Relaxed structures: PtNi2Al3

Films of PtNi2Al3 with (010) faces were cut to different thicknesses. Each has the bulk's composition, and bare surfaces. Indices refer to the conventional cell of the ordered crystal (Cmmm). On the cubic axes of the simpler crystal in which Ni and Pt aren't told apart, (010) is of the type {110}. The in-plane lattice was held at the bulk's, and all atoms relaxed.

The (010) surface of PtNi2Al3 (Cmmm), 6.2 Å film, relaxed in PBEsol (GPAW):
6
Lattice="2.9951 0 0 0 4.1306 0 0 0 17.3091" pbc="T T F"
Al 1.498 2.065 6.437
Ni 0 0 6.727
Al 1.498 0 8.655
Pt 0 2.065 8.655
Ni 0 0 10.582
Al 1.498 2.065 10.872

The (010) surface of PtNi2Al3 (Cmmm), 12.3 Å film, relaxed in PBEsol (GPAW):
12
Lattice="2.9951 0 0 0 4.1306 0 0 0 23.4637" pbc="T T F"
Al 1.498 2.065 6.43
Ni 0 0 6.703
Al 1.498 0 8.614
Pt 0 2.065 8.684
Ni 0 0 10.659
Al 1.498 2.065 10.812
Al 1.498 0 12.652
Ni 0 2.065 12.804
Pt 0 0 14.78
Al 1.498 2.065 14.85
Ni 0 2.065 16.76
Al 1.498 0 17.034

The (010) surface of PtNi2Al3 (Cmmm), 18.5 Å film, relaxed in PBEsol (GPAW):
18
Lattice="2.9951 0 0 0 4.1306 0 0 0 29.6182" pbc="T T F"
Al 1.498 2.065 6.426
Ni 0 0 6.697
Al 1.498 0 8.604
Pt 0 2.065 8.678
Ni 0 0 10.646
Al 1.498 2.065 10.802
Al 1.498 0 12.646
Ni 0 2.065 12.785
Pt 0 0 14.809
Al 1.498 2.065 14.809
Ni 0 2.065 16.833
Al 1.498 0 16.973
Al 1.498 2.065 18.816
Ni 0 0 18.972
Pt 0 2.065 20.941
Al 1.498 0 21.014
Ni 0 0 22.921
Al 1.498 2.065 23.193
